Relaxed structures: Ta3AlC2

A uniaxial stress strained Ta3AlC2 along [0001]. Positive strain is tensile. The atoms and the rest of the lattice relaxed, so that the only stress is the imposed one.

Ta3AlC2 (P63/mmc), -3% uniaxial strain along [0001], relaxed in LDA (VASP):
{"group": "P6_3/mmc", "cell": {"a": 3.09, "c": 18.442}, "sites": [["Al", "2b", 0, 0, 0.25], ["C", "4f", "1/3", "2/3", 0.5694], ["Ta", "2a", 0, 0, 0], ["Ta", "4f", "1/3", "2/3", 0.1352]]}

Ta3AlC2 (P63/mmc), -1.5% uniaxial strain along [0001], relaxed in LDA (VASP):
{"group": "P6_3/mmc", "cell": {"a": 3.076, "c": 18.727}, "sites": [["Al", "2b", 0, 0, 0.25], ["C", "4f", "1/3", "2/3", 0.5689], ["Ta", "2a", 0, 0, 0], ["Ta", "4f", "1/3", "2/3", 0.1348]]}

Ta3AlC2 (P63/mmc), +1.5% uniaxial strain along [0001], relaxed in LDA (VASP):
{"group": "P6_3/mmc", "cell": {"a": 3.054, "c": 19.297}, "sites": [["Al", "2b", 0, 0, 0.25], ["C", "4f", "1/3", "2/3", 0.5682], ["Ta", "2a", 0, 0, 0], ["Ta", "4f", "1/3", "2/3", 0.1336]]}

Ta3AlC2 (P63/mmc), +3% uniaxial strain along [0001], relaxed in LDA (VASP):
{"group": "P6_3/mmc", "cell": {"a": 3.045, "c": 19.582}, "sites": [["Al", "2b", 0, 0, 0.25], ["C", "4f", "1/3", "2/3", 0.5678], ["Ta", "2a", 0, 0, 0], ["Ta", "4f", "1/3", "2/3", 0.1329]]}

Ta3AlC2 (P63/mmc), +3% uniaxial strain along [0001], other dimensions held, relaxed in LDA (VASP):
{"group": "P6_3/mmc", "cell": {"a": 3.064, "c": 19.582}, "sites": [["Al", "2b", 0, 0, 0.25], ["C", "4f", "1/3", "2/3", 0.5677], ["Ta", "2a", 0, 0, 0], ["Ta", "4f", "1/3", "2/3", 0.1325]]}
